Trigonal In2Ga5As7 from first principles

The starting structure is that of GaAs (F-43m), with 2/7 of the Ga replaced by In in one ordered arrangement.

The geometry is from PBE (VASP, 450 eV cutoff) under symmetry constraints. Values from the machine-learned potential PET-OMAD-S follow a separate relaxation.

Computing times, on virtual CPUs of a shared server
Method | k-points | One run
PBE (VASP) | 6×6×6 | 2.3 min on 6 CPUs
PET-OMAD-S | n/a | under 1 s on 1 CPU
One run is the wall time to compute the 14-atom cell from scratch, at fixed geometry with those k-points, plus any analysis of its bands, orbitals and charges, which differs between methods.

The crystal is trigonal (R3m). Its primitive cell in POSCAR format:
In2Ga5As7
1.0
2.0786 -3.6003 0
4.1572 0 0
0 2.4002 23.7838
Ga As In
5 7 2
Direct
0.0031 0.9985 0.0046
0.4286 0.2857 0.1429
0.854 0.573 0.281
0.7158 0.1421 0.5738
0.1413 0.4294 0.7119
0.073 0.9635 0.1095
0.4985 0.2508 0.2477
0.9235 0.5382 0.3853
0.3602 0.8199 0.5403
0.7857 0.1071 0.6786
0.2108 0.3946 0.8163
0.6475 0.6763 0.9712
0.2853 0.8573 0.428
0.5726 0.7137 0.8589

In has 4 As at 2.61 to 2.67 Å; Ga has 4 As at 2.48 to 2.53 Å.

Property | Method and value
Formation energy (eV/atom) | PBE gives −0.290, PET-OMAD-S gives −0.257
Volume per atom (Å³) | PBE gives 25.43, PET-OMAD-S gives 24.31
Bulk modulus (GPa) | PET-OMAD-S gives 60

It has no band gap in PBE.

At 0 K, PET-OMAD-S finds no imaginary vibration in a supercell of 56 atoms.